V6Ag6Zn (R-3m)

The starting structure is that of Ta6Zn7 (R-3m), with Ta replaced by V, and the Zn on one of its sites replaced by Ag.

VASP relaxed the atoms and the lattice in PBE, with PBE PAW potentials (V_pv, Zn, Ag), a 520 eV cutoff, Gaussian smearing of 0.1 eV and 6×6×6 k-points along the computed cell's own vectors. The spins are collinear and spin–orbit coupling is left out, so no moment has an orbital part. An atom's moment is the part within a sphere round it, so the atoms' moments needn't add up to the cell's. In a test, such moments on V to Ni lay typically 0.2 to 0.4 μB from measured ordered moments. In a test, a search of spin orders like the one below ended with antiparallel spins for three in four known antiferromagnets, and with parallel ones for seven in eight ferromagnets.

Computing times, on virtual CPUs of a shared server
Method | k-points | Work | Runs | Total CPU time
PBE (VASP) | 6×6×6 | 1 cell of 13 atoms, relaxed | 10 | 11 h
A total includes any relaxation, mostly from another method's geometry, and further runs for band edges, spin states, other properties or references, whose cells and meshes can differ.

A machine-learned potential finds that the relaxed structure, once disturbed, distorts and gains about 44 meV per atom or more. The PBE formation energy is against the pure elements, each relaxed by the same method, and has no fitted corrections. In a test on known compounds, such values lay typically 0.05 eV per atom from measured enthalpies, and over 0.18 in one case of ten.

The crystal is trigonal (R-3m). Its 13-atom cell in fractional coordinates:
a, b, c = 5.295, 5.295, 9.529 Å; α, β, γ = 106.13°, 90°, 120°
V 0.1669 0.3338 0.5006
V 0.8331 0.6662 0.4994
V 0.3533 0.7066 0.06
V 0.6467 0.2934 0.94
V 0.4644 0.9289 0.3933
V 0.5356 0.0711 0.6067
Zn 0 0 0
Ag 0.0897 0.6755 0.7652
Ag 0.0897 0.1795 0.7652
Ag 0.5857 0.6755 0.7652
Ag 0.9103 0.3245 0.2348
Ag 0.9103 0.8205 0.2348
Ag 0.4143 0.3245 0.2348

Spin moments in μB, in the same order of atoms:
PBE: 2.02 −2.02 2.45 −2.45 0.15 −0.15 0.00 0.00 0.00 0.00 0.00 0.00 0.00

Property | Method and value
Net spin moment of the 13-atom cell | PBE gives 0.00 μB
Formation energy | PBE gives 0.477 eV/atom
Volume | PBE gives 16.85 Å³ per atom

In PBE the state given has antiparallel spins that cancel, and no gap or one of under 0.1 eV. Its spins started with sizes of 2.5 μB on V. The crystal was first relaxed from a start with parallel spins, and two other patterns of signs were then tried at that geometry. The lower lay 18 meV per atom of V below the first state, so it was relaxed in its turn and is the one given. The first had antiparallel spins that don't cancel, with a net moment of 8.95 μB for this cell. An order that wasn't tried may lie lower. The relaxation kept the symmetry of the atoms and their starting spins. Any distortions of under 0.02 Å were then averaged out.

As the formation energy is positive, the crystal is unstable against its elements in this method.